Relaxed structures: CeSF

One point defect at a time was put into CeSF: F vacancy; O interstitial. The perfect cell has 24 atoms. Its lattice was held, and the atoms relaxed.

A neutral F vacancy in CeSF (P4/nmm), 24-atom cell, spin-polarized, relaxed in PBEsol:
{"group": "I-4m2", "cell": {"a": 7.773, "c": 13.798}, "sites": [["Ce", "8i", 0, 0.2508, 0.8818], ["Ce", "8i", 0, 0.2557, 0.3807], ["F", "2a", 0, 0, 0], ["F", "4f", 0, 0.5, 0.0005], ["F", "8g", 0.2463, 0.2463, 0.5], ["S", "8i", 0, 0.2455, 0.6723], ["S", "8i", 0, 0.2481, 0.176]]}
